Relaxed structures: GeSb2SeTe3

In GeSb2SeTe3, every Sb atom was replaced by Sc or Bi. Each began in the structure of GeSb2SeTe3, and the atoms and the lattice relaxed within its symmetry.

GeSb2SeTe3 (Imm2), unstable to distortion according to a learned potential, relaxed in r2SCAN (our DFT code):
{"group": "Imm2", "cell": {"a": 5.966, "b": 6.043, "c": 12.253}, "sites": [["Ge", "2a", 0, 0, 0.0198], ["Sb", "2a", 0, 0, 0.5187], ["Sb", "2b", 0, 0.5, 0.7576], ["Se", "2b", 0, 0.5, 0.9815], ["Te", "2a", 0, 0, 0.2354], ["Te", "2a", 0, 0, 0.7444], ["Te", "2b", 0, 0.5, 0.4926]]}

GeSb2SeTe3 (Imm2), unstable to distortion according to a learned potential, relaxed in PBE (GPAW):
{"group": "Imm2", "cell": {"a": 5.987, "b": 6.061, "c": 12.264}, "sites": [["Ge", "2a", 0, 0, 0.0185], ["Sb", "2a", 0, 0, 0.5179], ["Sb", "2b", 0, 0.5, 0.7555], ["Se", "2b", 0, 0.5, 0.9822], ["Te", "2a", 0, 0, 0.2372], ["Te", "2a", 0, 0, 0.7459], ["Te", "2b", 0, 0.5, 0.4928]]}

GeSc2SeTe3 (Imm2), unstable to distortion according to a learned potential, relaxed in r2SCAN (our DFT code):
{"group": "Imm2", "cell": {"a": 5.773, "b": 5.817, "c": 11.694}, "sites": [["Ge", "2a", 0, 0, 0.9882], ["Sc", "2a", 0, 0, 0.498], ["Sc", "2b", 0, 0.5, 0.7615], ["Se", "2b", 0, 0.5, 0.9906], ["Te", "2a", 0, 0, 0.2563], ["Te", "2a", 0, 0, 0.7468], ["Te", "2b", 0, 0.5, 0.5086]]}

GeSc2SeTe3 (Imm2), unstable to distortion according to a learned potential, relaxed in PBE (GPAW):
{"group": "Imm2", "cell": {"a": 5.793, "b": 5.819, "c": 11.667}, "sites": [["Ge", "2a", 0, 0, 0.9943], ["Sc", "2a", 0, 0, 0.4985], ["Sc", "2b", 0, 0.5, 0.7605], ["Se", "2b", 0, 0.5, 0.9908], ["Te", "2a", 0, 0, 0.254], ["Te", "2a", 0, 0, 0.7457], ["Te", "2b", 0, 0.5, 0.5061]]}

GeBi2SeTe3 (Imm2), unstable to distortion according to a learned potential, relaxed in r2SCAN (our DFT code):
{"group": "Imm2", "cell": {"a": 6.066, "b": 6.174, "c": 12.524}, "sites": [["Bi", "2a", 0, 0, 0.5189], ["Bi", "2b", 0, 0.5, 0.7583], ["Ge", "2a", 0, 0, 0.0191], ["Se", "2b", 0, 0.5, 0.9846], ["Te", "2a", 0, 0, 0.2298], ["Te", "2a", 0, 0, 0.7465], ["Te", "2b", 0, 0.5, 0.4928]]}

GeBi2SeTe3 (Imm2), unstable to distortion according to a learned potential, relaxed in PBE (GPAW):
{"group": "Imm2", "cell": {"a": 6.094, "b": 6.198, "c": 12.539}, "sites": [["Bi", "2a", 0, 0, 0.5187], ["Bi", "2b", 0, 0.5, 0.7569], ["Ge", "2a", 0, 0, 0.0175], ["Se", "2b", 0, 0.5, 0.9851], ["Te", "2a", 0, 0, 0.2309], ["Te", "2a", 0, 0, 0.7484], ["Te", "2b", 0, 0.5, 0.4924]]}
